Relaxed structures from a DFT study of Si on F's site in AlF3 (R-3c)

They can include metastable forms and reference structures, such as a clean host or a free molecule. Learned potentials proposed many of the starting structures, and made any amorphous part.

A periodic cell (Al38F113Si, charge -1), relaxed in r2SCAN:
152
Lattice="0 0 -12.4844 7.326 9.8692 4.1615 12.21 -1.4099 -4.1615" pbc="T T T"
F 12.69 -0.011 -15.585
Al 12.235 1.486 -14.562
F 11.728 2.941 -13.595
F 6.281 0.338 -13.536
F 11.09 0.571 -13.544
F 8.689 1.05 -13.484
F 13.675 1.438 -13.509
Al 4.861 -0.011 -12.482
Al 9.781 0.012 -12.482
Al 12.205 4.249 -12.484
F 3.456 -0.394 -11.491
F 18.123 8.066 -11.478
F 10.8 -1.014 -11.412
F 8.351 -0.364 -11.442
F 5.284 1.405 -11.443
F 10.168 1.417 -11.419
F 8.324 3.15 -11.436
F 13.204 3.179 -11.439
F 5.888 3.878 -11.44
F 10.774 3.894 -11.432
F 15.649 3.926 -11.435
F 12.645 5.644 -11.437
F 15.671 7.415 -11.445
Al 12.222 -1.355 -10.367
Al 4.865 2.816 -10.397
Al 9.759 2.816 -10.398
Al 14.641 2.846 -10.392
Al 12.201 7.043 -10.401
Al 17.107 7.036 -10.409
Si 0.969 0.007 -9.357
F 6.901 -0.003 -9.366
F 8.752 1.741 -9.357
F 6.319 2.479 -9.367
F 9.322 4.207 -9.36
F 14.206 4.249 -9.358
F 4.458 4.252 -9.378
F 11.183 5.948 -9.394
F 6.297 5.982 -9.374
F 16.018 6.001 -9.401
F 8.736 6.657 -9.39
F 11.782 8.453 -9.385
F 16.744 8.459 -9.364
F 3.881 1.809 -9.333
F 13.624 1.802 -9.334
F 11.184 2.482 -9.349
F 13.612 6.72 -9.342
F 11.688 -0.028 -9.235
Al 7.319 1.404 -8.324
Al 12.195 1.417 -8.308
Al 2.388 1.5 -8.282
Al 4.868 5.639 -8.329
Al 9.753 5.615 -8.332
Al 14.64 5.649 -8.321
F 8.385 8.562 -7.685
F 8.346 0.337 -7.289
F 13.236 0.36 -7.299
F 5.907 1.063 -7.272
F 7.747 2.811 -7.288
F 12.632 2.825 -7.273
F 2.92 2.892 -7.259
F 10.774 4.535 -7.302
F 5.883 4.565 -7.29
F 15.681 4.58 -7.305
F 8.32 5.277 -7.283
F 13.212 5.307 -7.282
F 5.284 7.047 -7.316
F 10.246 6.975 -7.306
F 15.074 7.044 -7.276
F 13.235 8.799 -7.295
F 3.457 0.393 -7.232
F 10.78 1.106 -7.226
F 1.059 1.313 -6.879
Al 9.717 8.366 -6.282
Al 4.864 0.007 -6.242
Al 9.771 0.001 -6.232
Al 7.313 4.208 -6.242
Al 12.202 4.231 -6.247
Al 14.648 8.456 -6.241
F 6.302 -0.343 -5.2
F 11.187 -0.33 -5.171
F 4.459 1.41 -5.175
F 9.322 1.405 -5.192
F 14.242 1.429 -5.225
F 6.303 3.107 -5.228
F 11.187 3.167 -5.213
F 3.869 3.922 -5.179
F 8.745 3.867 -5.198
F 13.658 3.907 -5.233
F 11.792 5.615 -5.192
F 16.652 5.644 -5.213
F 8.792 7.02 -5.218
F 13.649 7.385 -5.196
F 18.516 7.381 -5.233
F 6.209 7.889 -5.186
F 11.212 8.06 -5.234
F 16.081 8.123 -5.199
F 6.838 5.519 -5.131
Al 4.882 2.828 -4.166
Al 9.768 2.816 -4.161
Al 14.653 2.834 -4.181
Al 7.352 6.974 -4.168
Al 12.191 7.05 -4.169
Al 17.098 7.052 -4.174
F 10.814 1.754 -3.176
F 13.19 2.519 -3.202
F 2.87 -0.001 -3.121
F 7.736 0.004 -3.121
F 5.895 1.763 -3.12
F 3.458 2.492 -3.123
F 8.351 2.467 -3.096
F 5.315 4.232 -3.122
F 10.183 4.226 -3.112
F 15.066 4.242 -3.134
F 13.217 5.99 -3.124
F 5.931 6.71 -3.068
F 10.767 6.697 -3.113
F 15.667 6.715 -3.125
F 7.806 8.473 -3.143
F 12.61 8.46 -3.12
F 17.517 8.46 -3.121
F 8.303 5.94 -3.041
Al 2.447 1.422 -2.095
Al 7.309 1.406 -2.073
Al 4.892 5.646 -2.082
Al 9.767 5.632 -2.061
Al 14.647 5.649 -2.091
F 1.398 0.388 -1.095
F 3.875 4.579 -1.055
F 16.073 5.303 -1.055
F 3.864 1.075 -1.047
F 6.889 2.821 -1.04
F 8.772 4.547 -1.011
F 13.64 4.593 -1.04
F 6.308 5.287 -1.026
F 11.197 5.354 -1.009
F 9.339 7.042 -1.027
F 14.234 7.058 -1.045
F 11.195 8.791 -1.031
F 16.074 8.803 -1.045
F 8.726 9.489 -0.986
Al 7.319 4.218 0.006
Al 9.77 8.449 0.011
Al 14.647 8.465 -0.001
F 3.445 3.176 1.025
F 7.736 5.626 1.037
F 5.893 7.357 0.984
F 10.78 7.378 1.038
F 13.223 8.108 1.04
F 8.349 8.096 1.056
Al 7.307 7.042 2.068
F 6.804 8.491 2.991
Al 7.336 9.818 4.124

A periodic cell (Al38F113Si, charge +1), relaxed in r2SCAN:
152
Lattice="0 0 -12.4844 7.326 9.8692 4.1615 12.21 -1.4099 -4.1615" pbc="T T T"
Al 12.214 -1.401 -16.636
F 12.612 0.052 -15.581
Al 12.076 1.532 -14.718
F 13.572 1.627 -13.712
F 6.366 0.311 -13.554
F 8.795 1.087 -13.566
F 11.591 2.921 -13.635
F 11.273 0.421 -13.483
F 16.059 5.236 -13.527
Al 4.928 -0.022 -12.545
Al 9.748 0.007 -12.492
Al 12.14 4.237 -12.539
Al 13.812 0.931 -12.157
F 3.489 -0.383 -11.557
F 8.303 -0.312 -11.466
F 5.338 1.432 -11.546
F 13.226 2.847 -11.546
F 8.338 3.17 -11.457
F 5.881 3.914 -11.463
F 10.666 -1.095 -11.391
F 10.176 1.405 -11.45
F 3.404 3.138 -11.414
F 10.81 3.847 -11.428
F 15.606 3.929 -11.406
F 12.65 5.538 -11.418
F 15.664 7.373 -11.44
F 18.107 8.118 -11.445
F 12.715 0.124 -11.13
Al 4.91 2.804 -10.468
Al 9.748 2.799 -10.398
Al 12.204 7.018 -10.428
Al 17.092 7.042 -10.414
Al 14.71 2.912 -10.235
F 4.009 1.481 -9.489
F 6.888 -0.014 -9.362
F 8.744 1.736 -9.365
F 11.19 2.417 -9.372
F 6.309 2.458 -9.398
F 9.35 4.207 -9.37
F 14.135 4.286 -9.351
F 6.29 5.947 -9.364
F 11.187 5.965 -9.388
F 16.071 5.981 -9.366
F 8.747 6.692 -9.386
F 13.639 6.721 -9.373
F 11.816 8.448 -9.424
F 16.701 8.483 -9.389
F 13.635 1.779 -9.308
F 4.423 4.129 -9.316
F 11.636 -0.102 -9.116
Si 2.681 0.485 -8.906
Al 7.316 1.4 -8.328
Al 12.165 1.395 -8.256
Al 4.862 5.613 -8.321
Al 9.754 5.626 -8.341
Al 14.644 5.689 -8.297
F 3.516 0.055 -7.436
F 8.315 0.329 -7.286
F 5.865 1.037 -7.312
F 7.694 2.821 -7.294
F 12.618 2.834 -7.293
F 5.836 4.561 -7.257
F 10.769 4.575 -7.289
F 15.662 4.574 -7.302
F 8.298 5.293 -7.325
F 13.208 5.336 -7.277
F 5.289 7.037 -7.294
F 10.16 7.031 -7.308
F 15.109 7.075 -7.288
F 13.232 8.79 -7.29
F 13.217 0.357 -7.247
F 10.745 1.123 -7.2
F 8.354 8.864 -7.232
F 2.971 2.912 -7.086
Al 12.204 4.229 -6.251
Al 7.295 4.251 -6.256
Al 9.835 8.443 -6.255
Al 4.939 -0.052 -6.236
Al 9.741 -0.003 -6.227
Al 14.661 8.461 -6.237
Al 19.392 8.472 -6.136
F 4.46 1.419 -5.272
F 13.683 3.896 -5.277
F 11.345 7.987 -5.299
F 6.336 -0.347 -5.185
F 11.182 -0.336 -5.181
F 9.262 1.417 -5.22
F 14.269 1.398 -5.21
F 6.311 3.17 -5.195
F 11.168 3.15 -5.224
F 8.739 3.932 -5.248
F 11.809 5.58 -5.165
F 16.637 5.626 -5.19
F 6.905 5.67 -5.208
F 13.721 7.331 -5.183
F 18.505 7.297 -5.172
F 8.774 7.419 -5.185
F 6.31 8.135 -5.216
F 16.102 8.13 -5.198
F 3.907 3.991 -5.083
Al 14.639 2.823 -4.198
Al 9.699 2.851 -4.222
Al 12.275 6.992 -4.157
Al 7.322 7.1 -4.168
Al 4.907 2.805 -4.143
Al 17.053 7.028 -4.131
F 13.067 2.554 -3.324
F 10.635 1.716 -3.186
F 3.454 2.452 -3.153
F 8.279 2.519 -3.161
F 10.15 4.246 -3.152
F 7.727 8.625 -3.177
F 2.828 -0.01 -3.14
F 7.761 -0.012 -3.131
F 5.887 1.708 -3.134
F 5.331 4.212 -3.083
F 15.045 4.184 -3.103
F 13.206 5.899 -3.092
F 8.324 6.053 -3.12
F 5.9 6.746 -3.113
F 10.794 6.724 -3.144
F 15.625 6.682 -3.109
F 12.723 8.387 -3.088
F 17.486 8.447 -3.1
Al 2.454 1.397 -2.084
Al 7.34 1.41 -2.103
Al 4.886 5.647 -2.083
Al 14.637 5.6 -2.068
Al 9.756 5.671 -2.112
F 3.911 1.051 -1.101
F 8.763 4.597 -1.057
F 9.325 7.091 -1.083
F 11.185 8.824 -1.054
F 8.73 9.581 -1.09
F 1.435 0.356 -1.02
F 6.914 2.816 -1.049
F 13.617 4.507 -1.014
F 3.889 4.564 -1.031
F 6.321 5.319 -1.046
F 11.182 5.371 -1.039
F 14.231 7.008 -1.029
F 16.08 8.773 -1.038
Al 7.33 4.241 -0.022
Al 14.664 8.434 0.006
Al 9.742 8.465 -0.019
F 7.734 5.641 1.034
F 10.781 7.368 0.995
F 8.31 8.117 1.015
F 13.22 8.064 1.004
F 5.854 7.378 1.079
Al 7.307 7.042 2.082
F 6.925 8.451 3.141

A periodic cell (Al38F113Si, charge +3), relaxed in r2SCAN:
152
Lattice="0 0 -12.4844 7.326 9.8692 4.1615 12.21 -1.4099 -4.1615" pbc="T T T"
F 12.666 -0.022 -15.534
Al 12.13 1.426 -14.626
F 11.73 2.854 -13.556
F 6.357 0.336 -13.505
F 11.217 0.345 -13.495
F 8.797 1.08 -13.504
F 13.51 1.189 -13.313
Al 12.115 4.34 -12.579
Al 4.92 -0.005 -12.514
Al 9.745 -0.035 -12.479
Al 13.405 1.353 -11.578
F 8.352 3.134 -11.501
F 13.168 3.09 -11.524
F 5.929 3.948 -11.481
F 10.783 3.884 -11.476
F 12.645 5.608 -11.454
F 10.748 -1.1 -11.407
F 3.438 -0.362 -11.439
F 8.337 -0.306 -11.417
F 5.28 1.419 -11.442
F 10.295 1.388 -11.45
F 3.451 3.147 -11.391
F 15.678 4.038 -11.437
F 15.673 7.338 -11.425
F 18.116 8.13 -11.436
Al 4.966 2.896 -10.478
Al 9.744 2.798 -10.439
Al 12.216 7.042 -10.405
Al 17.108 7.035 -10.408
Al 14.933 3.043 -10.253
F 13.566 1.707 -9.691
F 6.874 0.006 -9.35
F 8.758 1.722 -9.392
F 6.301 2.47 -9.38
F 11.21 2.452 -9.401
F 9.322 4.183 -9.408
F 6.364 5.94 -9.388
F 11.208 5.924 -9.422
F 16.087 5.941 -9.362
F 8.789 6.7 -9.376
F 13.646 6.701 -9.354
F 16.676 8.438 -9.352
F 11.75 -0.021 -9.331
F 3.918 1.607 -9.34
F 4.465 4.189 -9.331
F 14.165 4.243 -9.316
F 11.787 8.439 -9.347
Si 2.88 0.409 -8.928
Al 9.778 5.559 -8.392
Al 4.947 5.67 -8.362
Al 7.333 1.408 -8.326
Al 12.12 1.394 -8.266
Al 14.662 5.697 -8.268
F 3.402 0.3 -7.371
F 13.266 0.393 -7.355
F 12.67 2.822 -7.36
F 8.308 0.329 -7.271
F 5.857 1.061 -7.297
F 10.732 1.082 -7.253
F 7.725 2.822 -7.305
F 10.793 4.51 -7.333
F 5.865 4.575 -7.268
F 15.662 4.558 -7.285
F 8.35 5.292 -7.318
F 13.229 5.32 -7.258
F 10.291 6.941 -7.339
F 5.361 7.064 -7.31
F 15.1 7.085 -7.262
F 8.348 8.801 -7.282
F 13.215 8.812 -7.263
F 0.88 1.115 -7.209
F 2.911 3.026 -7.228
Al 9.77 8.28 -6.413
Al 7.33 4.237 -6.259
Al 12.21 4.226 -6.256
Al 4.993 -0.008 -6.159
Al 9.733 -0.019 -6.215
Al 19.438 8.358 -6.155
Al 14.658 8.477 -6.218
F 6.38 -0.332 -5.154
F 11.196 -0.315 -5.189
F 4.474 1.448 -5.242
F 9.307 1.409 -5.208
F 14.251 1.405 -5.2
F 11.198 3.148 -5.232
F 6.345 3.161 -5.185
F 8.762 3.911 -5.233
F 13.622 3.867 -5.199
F 16.636 5.627 -5.18
F 6.913 5.663 -5.238
F 11.772 5.665 -5.229
F 18.497 7.301 -5.154
F 8.78 7.448 -5.213
F 13.626 7.402 -5.192
F 6.328 8.133 -5.21
F 16.078 8.123 -5.173
F 11.197 8.209 -5.214
F 3.978 3.964 -5.073
Al 12.193 -1.402 -4.179
Al 9.743 2.836 -4.199
Al 14.656 2.817 -4.163
Al 7.295 7.052 -4.174
Al 4.976 2.793 -4.088
Al 12.238 7.019 -4.145
Al 17.051 7.021 -4.114
F 10.743 1.735 -3.161
F 10.192 4.25 -3.158
F 8.317 6 -3.165
F 10.749 6.756 -3.188
F 2.853 0.007 -3.134
F 7.801 -0.031 -3.08
F 5.927 1.676 -3.114
F 13.236 2.439 -3.089
F 3.489 2.469 -3.128
F 8.339 2.486 -3.128
F 5.362 4.208 -3.059
F 15.047 4.218 -3.108
F 13.197 5.966 -3.091
F 5.877 6.724 -3.128
F 15.618 6.716 -3.102
F 7.749 8.493 -3.144
F 12.605 8.48 -3.118
F 17.505 8.455 -3.107
Al 2.458 1.412 -2.085
Al 7.371 1.4 -2.069
Al 4.889 5.643 -2.061
Al 14.648 5.631 -2.065
Al 9.738 5.677 -2.146
F 6.921 2.828 -1.058
F 8.791 4.587 -1.082
F 16.101 5.274 -1.064
F 11.187 5.402 -1.11
F 9.34 7.089 -1.089
F 11.187 8.859 -1.069
F 8.733 9.542 -1.056
F 1.416 0.37 -1.047
F 3.882 1.048 -1.041
F 13.622 4.548 -1.029
F 3.887 4.56 -1.016
F 6.344 5.342 -1.049
F 14.227 7.032 -1.013
F 16.099 8.762 -1.013
Al 7.367 4.258 -0.051
Al 14.69 8.428 0.047
Al 9.766 8.461 -0.005
F 7.797 5.645 1.015
F 10.803 7.392 1.006
F 8.337 8.129 1.024
F 5.875 7.373 1.077
F 13.236 8.109 1.055
Al 7.351 7.047 2.063
F 6.929 8.449 3.128

A periodic cell (Al38F113Si, charge -2, atomic moments summing to 0.4 μB), relaxed in r2SCAN:
152
Lattice="0 0 -12.4844 7.326 9.8692 4.1615 12.21 -1.4099 -4.1615" pbc="T T T"
Al 12.327 1.416 -14.568
F 6.311 0.342 -13.537
F 11.112 0.54 -13.509
F 8.698 1.066 -13.499
F 11.735 2.903 -13.549
F 13.758 1.64 -13.406
Al 4.887 -0.027 -12.501
Al 9.778 0.019 -12.495
Al 12.213 4.223 -12.5
Al 0.175 0.001 -12.231
F 10.811 -1.036 -11.459
F 5.896 3.866 -11.452
F 12.655 5.64 -11.469
F 18.071 8.069 -11.496
F 8.361 -0.362 -11.443
F 5.279 1.385 -11.434
F 10.168 1.406 -11.412
F 8.338 3.16 -11.436
F 13.205 3.195 -11.395
F 10.782 3.895 -11.423
F 15.658 3.9 -11.441
F 15.641 7.403 -11.439
Al 12.232 -1.378 -10.406
Al 4.88 2.813 -10.396
Al 9.777 2.804 -10.398
Al 14.648 2.83 -10.387
Al 12.216 7.026 -10.426
Al 17.103 7.051 -10.42
Si 1.135 0.247 -9.84
F 8.81 6.589 -9.463
F 6.921 -0.011 -9.36
F 8.766 1.73 -9.355
F 6.349 2.474 -9.38
F 11.209 2.459 -9.353
F 14.23 4.239 -9.351
F 4.492 4.261 -9.384
F 11.226 5.914 -9.409
F 6.321 5.986 -9.351
F 16.063 5.999 -9.371
F 13.643 6.702 -9.371
F 11.83 8.442 -9.425
F 16.713 8.468 -9.371
F 11.733 -0.032 -9.274
F 3.919 1.828 -9.302
F 13.643 1.766 -9.324
F 9.342 4.17 -9.346
Al 7.338 1.399 -8.314
Al 12.21 1.389 -8.294
Al 2.351 1.553 -8.349
Al 4.883 5.645 -8.327
Al 9.787 5.586 -8.344
Al 14.651 5.642 -8.322
F 8.374 8.205 -7.684
F 10.835 9.358 -7.395
F 13.227 0.326 -7.254
F 3.425 0.389 -7.285
F 8.358 0.356 -7.262
F 5.902 1.066 -7.289
F 7.741 2.814 -7.282
F 12.659 2.801 -7.265
F 10.793 4.471 -7.316
F 5.895 4.564 -7.285
F 15.671 4.571 -7.29
F 8.347 5.267 -7.293
F 13.21 5.296 -7.296
F 10.351 6.88 -7.284
F 5.276 7.03 -7.277
F 15.079 7.036 -7.278
F 13.273 8.794 -7.316
F 10.785 1.095 -7.241
F 2.93 2.856 -7.208
F 1.017 1.271 -7.03
Al 4.835 0.017 -6.279
Al 9.693 8.295 -6.346
Al 9.812 -0.028 -6.207
Al 7.325 4.221 -6.237
Al 12.214 4.209 -6.242
Al 14.661 8.452 -6.244
F 11.183 -0.474 -5.243
F 6.276 -0.344 -5.217
F 4.452 1.418 -5.202
F 9.373 1.388 -5.159
F 14.29 1.452 -5.225
F 6.303 3.131 -5.212
F 11.211 3.157 -5.186
F 3.873 3.927 -5.164
F 8.758 3.858 -5.209
F 13.681 3.919 -5.242
F 6.855 5.568 -5.159
F 11.798 5.605 -5.198
F 16.673 5.646 -5.216
F 8.795 7.061 -5.227
F 13.643 7.387 -5.21
F 18.522 7.388 -5.234
F 6.281 8.02 -5.205
F 11.188 8.054 -5.238
F 16.086 8.106 -5.217
Al 4.872 2.818 -4.161
Al 14.658 2.85 -4.157
Al 7.359 7.027 -4.174
Al 17.111 7.05 -4.17
Al 12.184 7.052 -4.184
Al 9.778 2.818 -4.135
F 12.503 0.482 -3.624
F 17.495 8.47 -3.169
F 2.871 -0.009 -3.109
F 7.728 0.012 -3.137
F 5.879 1.748 -3.12
F 3.448 2.463 -3.128
F 8.298 2.5 -3.125
F 13.233 2.676 -3.114
F 5.308 4.219 -3.112
F 10.158 4.282 -3.146
F 15.128 4.278 -3.148
F 8.295 5.968 -3.051
F 13.223 5.996 -3.136
F 5.903 6.704 -3.118
F 10.773 6.714 -3.111
F 15.668 6.727 -3.128
F 7.758 8.455 -3.116
F 12.603 8.469 -3.144
F 10.728 1.877 -3.014
Al 7.314 1.419 -2.087
Al 4.897 5.644 -2.086
Al 9.764 5.648 -2.069
Al 14.656 5.651 -2.095
Al 2.44 1.399 -2.046
F 3.907 1.076 -1.054
F 14.223 7.055 -1.055
F 16.044 8.794 -1.061
F 1.495 0.321 -0.993
F 6.896 2.829 -1.041
F 3.895 4.59 -1.036
F 8.773 4.562 -1.015
F 13.65 4.595 -1.047
F 6.323 5.296 -1.046
F 11.195 5.339 -1.021
F 16.081 5.314 -1.04
F 9.342 7.053 -1.035
F 11.183 8.805 -1.049
F 8.746 9.517 -1.012
Al 7.327 4.234 0.009
Al 9.768 8.46 0.007
Al 14.638 8.469 -0.018
F 3.457 3.185 1.04
F 7.709 5.644 1.033
F 5.897 7.375 1.01
F 10.789 7.373 1.021
F 8.353 8.103 1.034
F 13.219 8.107 1.017
Al 7.328 7.082 2.109
F 6.884 8.481 3.049

A periodic cell (Al38F113Si, atomic moments summing to 0.4 μB), relaxed in r2SCAN:
152
Lattice="0 0 -12.4844 7.326 9.8692 4.1615 12.21 -1.4099 -4.1615" pbc="T T T"
F 12.73 -0.092 -15.476
Al 12.227 1.492 -14.547
F 11.712 2.912 -13.566
F 6.294 0.344 -13.519
F 11.185 0.446 -13.527
F 8.735 1.049 -13.511
F 13.651 1.426 -13.442
Al 4.862 -0.02 -12.478
Al 9.777 0.009 -12.486
Al 12.211 4.25 -12.477
F 10.847 -1.028 -11.461
F 8.337 3.129 -11.462
F 8.365 -0.359 -11.436
F 5.247 1.385 -11.413
F 10.203 1.404 -11.442
F 13.226 3.192 -11.425
F 5.892 3.863 -11.439
F 10.785 3.889 -11.426
F 15.662 3.966 -11.405
F 12.665 5.649 -11.447
F 15.688 7.412 -11.448
F 18.172 8.077 -11.428
Al 12.222 -1.338 -10.351
Al 4.861 2.82 -10.389
Al 9.764 2.793 -10.416
Al 12.214 7.04 -10.404
Al 17.104 7.033 -10.409
Al 14.652 2.905 -10.345
Si 1.216 -0.005 -9.357
F 6.896 -0.002 -9.361
F 8.749 1.724 -9.377
F 6.301 2.471 -9.357
F 9.304 4.177 -9.384
F 4.45 4.252 -9.364
F 11.195 5.912 -9.427
F 6.299 5.984 -9.376
F 16.063 6.002 -9.368
F 8.748 6.646 -9.398
F 11.783 8.44 -9.374
F 16.747 8.457 -9.364
F 3.825 1.824 -9.321
F 13.633 1.816 -9.325
F 11.182 2.472 -9.348
F 14.195 4.285 -9.333
F 13.63 6.731 -9.337
F 11.698 -0.019 -9.239
Al 9.764 5.558 -8.377
Al 7.324 1.402 -8.323
Al 12.203 1.426 -8.296
Al 4.874 5.647 -8.324
Al 14.649 5.673 -8.296
Al 2.395 1.63 -8.186
F 8.357 8.52 -7.641
F 10.294 6.916 -7.362
F 8.351 0.338 -7.286
F 13.239 0.355 -7.29
F 5.901 1.069 -7.274
F 7.754 2.808 -7.292
F 12.648 2.826 -7.264
F 10.781 4.501 -7.321
F 5.888 4.564 -7.296
F 15.687 4.591 -7.294
F 8.338 5.266 -7.297
F 13.217 5.32 -7.262
F 5.316 7.053 -7.298
F 15.088 7.06 -7.261
F 13.233 8.8 -7.288
F 10.755 9.438 -7.325
F 3.428 0.435 -7.231
F 10.791 1.103 -7.216
F 2.971 2.957 -7.201
F 1.029 1.357 -6.919
Al 9.72 8.242 -6.373
Al 7.317 4.206 -6.251
Al 4.862 0.023 -6.24
Al 9.775 0.001 -6.229
Al 12.203 4.23 -6.24
Al 14.65 8.465 -6.23
F 8.77 7.027 -5.285
F 18.525 7.382 -5.257
F 6.301 -0.346 -5.208
F 4.457 1.43 -5.18
F 9.331 1.403 -5.186
F 14.245 1.424 -5.215
F 6.304 3.122 -5.226
F 11.191 3.162 -5.202
F 8.743 3.874 -5.193
F 13.647 3.904 -5.211
F 6.825 5.547 -5.161
F 11.776 5.62 -5.197
F 16.665 5.654 -5.215
F 13.628 7.398 -5.2
F 6.304 8.009 -5.205
F 11.153 8.047 -5.242
F 16.084 8.131 -5.188
F 11.197 -0.328 -5.144
F 3.873 3.962 -5.136
Al 4.891 2.84 -4.154
Al 9.769 2.813 -4.157
Al 14.66 2.836 -4.179
Al 7.346 6.965 -4.183
Al 12.184 7.051 -4.17
Al 17.104 7.055 -4.17
F 7.853 8.556 -3.256
F 10.816 1.728 -3.154
F 13.204 2.479 -3.179
F 2.862 0 -3.119
F 7.738 0.002 -3.121
F 5.899 1.761 -3.12
F 3.469 2.495 -3.108
F 8.355 2.465 -3.097
F 5.336 4.246 -3.113
F 10.186 4.221 -3.108
F 15.063 4.24 -3.128
F 8.319 5.975 -3.064
F 13.218 6.006 -3.123
F 5.938 6.741 -3.085
F 10.763 6.696 -3.116
F 15.676 6.713 -3.121
F 12.569 8.485 -3.145
F 17.537 8.461 -3.117
Al 2.454 1.422 -2.09
Al 7.314 1.403 -2.075
Al 9.773 5.63 -2.059
Al 4.9 5.655 -2.078
Al 14.649 5.65 -2.088
F 1.412 0.38 -1.061
F 3.879 4.586 -1.051
F 13.634 4.579 -1.05
F 3.862 1.06 -1.034
F 6.894 2.814 -1.043
F 8.764 4.553 -1.026
F 6.316 5.296 -1.027
F 11.199 5.343 -1.009
F 16.074 5.307 -1.043
F 9.343 7.046 -1.032
F 14.234 7.055 -1.04
F 11.188 8.809 -1.041
F 16.083 8.801 -1.043
F 8.738 9.496 -1.017
Al 7.321 4.211 0.001
Al 9.776 8.449 0.01
Al 14.648 8.465 -0.004
F 3.444 3.178 1.034
F 7.744 5.612 1.037
F 5.907 7.361 0.978
F 10.793 7.383 1.032
F 8.353 8.096 1.048
F 13.232 8.113 1.045
Al 7.316 7.029 2.058
F 6.817 8.48 2.998
Al 7.337 9.801 4.11

A periodic cell (Al38F113Si, charge +2, atomic moments summing to 0.5 μB), relaxed in r2SCAN:
152
Lattice="0 0 -12.4844 7.326 9.8692 4.1615 12.21 -1.4099 -4.1615" pbc="T T T"
F 12.598 0.025 -15.589
Al 12.067 1.503 -14.738
F 13.611 1.501 -13.745
F 11.639 2.897 -13.636
F 6.358 0.311 -13.521
F 11.303 0.417 -13.456
F 8.808 1.079 -13.548
F 16.044 5.225 -13.513
Al 12.102 4.271 -12.563
Al 4.915 -0.025 -12.524
Al 9.747 -0.011 -12.477
Al 13.685 1.109 -12.094
F 13.182 2.786 -11.57
F 3.461 -0.369 -11.468
F 8.301 -0.323 -11.452
F 5.304 1.423 -11.501
F 8.339 3.149 -11.466
F 5.888 3.929 -11.47
F 10.676 -1.108 -11.381
F 10.199 1.384 -11.438
F 3.408 3.136 -11.401
F 10.798 3.834 -11.449
F 15.594 3.891 -11.405
F 12.636 5.53 -11.417
F 15.655 7.354 -11.425
F 18.103 8.101 -11.446
F 12.822 -0.025 -11.198
Al 4.93 2.843 -10.478
Al 9.742 2.779 -10.403
Al 12.197 7.015 -10.413
Al 17.085 7.032 -10.406
Al 14.764 2.9 -10.186
F 6.87 -0.008 -9.356
F 4.003 1.505 -9.41
F 8.739 1.719 -9.364
F 11.195 2.425 -9.377
F 6.302 2.464 -9.392
F 9.329 4.184 -9.386
F 6.289 5.933 -9.36
F 11.181 5.936 -9.396
F 8.747 6.681 -9.372
F 13.629 6.713 -9.359
F 11.783 8.431 -9.375
F 16.711 8.477 -9.382
F 13.637 1.769 -9.341
F 4.418 4.129 -9.314
F 14.143 4.272 -9.347
F 16.065 5.979 -9.347
F 11.661 -0.082 -9.171
Si 2.748 0.533 -8.85
Al 9.747 5.579 -8.362
Al 7.311 1.397 -8.321
Al 12.158 1.395 -8.255
Al 4.865 5.61 -8.317
Al 14.637 5.684 -8.281
F 3.461 0.137 -7.379
F 8.296 0.319 -7.278
F 13.218 0.351 -7.261
F 5.849 1.036 -7.3
F 7.693 2.814 -7.289
F 12.621 2.825 -7.288
F 5.831 4.548 -7.25
F 10.76 4.538 -7.301
F 15.652 4.561 -7.292
F 8.303 5.285 -7.32
F 13.195 5.327 -7.275
F 5.276 7.02 -7.279
F 10.203 6.979 -7.32
F 15.085 7.069 -7.265
F 13.207 8.791 -7.268
F 10.734 1.106 -7.217
F 8.356 8.858 -7.225
F 2.95 2.882 -7.109
Al 7.295 4.242 -6.251
Al 9.805 8.349 -6.331
Al 4.959 -0.045 -6.183
Al 9.727 -0.01 -6.226
Al 12.191 4.228 -6.246
Al 14.648 8.463 -6.224
Al 19.387 8.422 -6.116
F 13.661 3.905 -5.256
F 6.351 -0.348 -5.162
F 11.173 -0.337 -5.188
F 4.467 1.419 -5.246
F 9.26 1.418 -5.225
F 14.259 1.393 -5.205
F 6.324 3.16 -5.176
F 11.166 3.158 -5.207
F 8.737 3.933 -5.24
F 11.772 5.627 -5.198
F 16.622 5.615 -5.176
F 6.907 5.675 -5.218
F 18.485 7.28 -5.151
F 13.656 7.364 -5.18
F 8.769 7.471 -5.175
F 6.308 8.131 -5.212
F 11.245 8.09 -5.236
F 16.074 8.115 -5.178
F 3.946 3.966 -5.069
Al 9.689 2.846 -4.216
Al 14.631 2.821 -4.195
Al 7.295 7.086 -4.158
Al 4.934 2.788 -4.106
Al 12.239 7.002 -4.145
Al 17.034 7.014 -4.112
F 13.07 2.531 -3.308
F 10.622 1.702 -3.181
F 10.759 6.73 -3.154
F 7.717 8.58 -3.153
F 2.831 -0.019 -3.127
F 7.768 -0.029 -3.101
F 5.895 1.683 -3.109
F 3.464 2.443 -3.134
F 8.278 2.506 -3.149
F 5.337 4.203 -3.061
F 10.148 4.24 -3.144
F 15.023 4.18 -3.09
F 13.18 5.914 -3.083
F 8.308 6.035 -3.134
F 5.876 6.737 -3.111
F 15.607 6.676 -3.092
F 12.664 8.414 -3.086
F 17.477 8.442 -3.1
Al 2.445 1.389 -2.079
Al 7.349 1.396 -2.08
Al 4.878 5.64 -2.068
Al 14.62 5.598 -2.056
Al 9.732 5.668 -2.119
F 3.885 1.033 -1.062
F 8.765 4.587 -1.059
F 11.169 5.385 -1.062
F 9.315 7.081 -1.077
F 8.718 9.553 -1.066
F 1.423 0.344 -1.02
F 6.915 2.809 -1.04
F 13.605 4.498 -1.002
F 3.881 4.557 -1.018
F 6.324 5.322 -1.042
F 14.214 7.004 -1.012
F 11.18 8.824 -1.043
F 16.076 8.767 -1.023
Al 7.339 4.239 -0.027
Al 14.665 8.422 0.029
Al 9.737 8.451 -0.001
Al 19.516 8.46 -0.008
F 7.747 5.631 1.038
F 10.778 7.359 1.007
F 8.307 8.107 1.031
F 13.212 8.068 1.03
F 5.845 7.364 1.092
Al 7.306 7.027 2.086
F 6.92 8.433 3.15
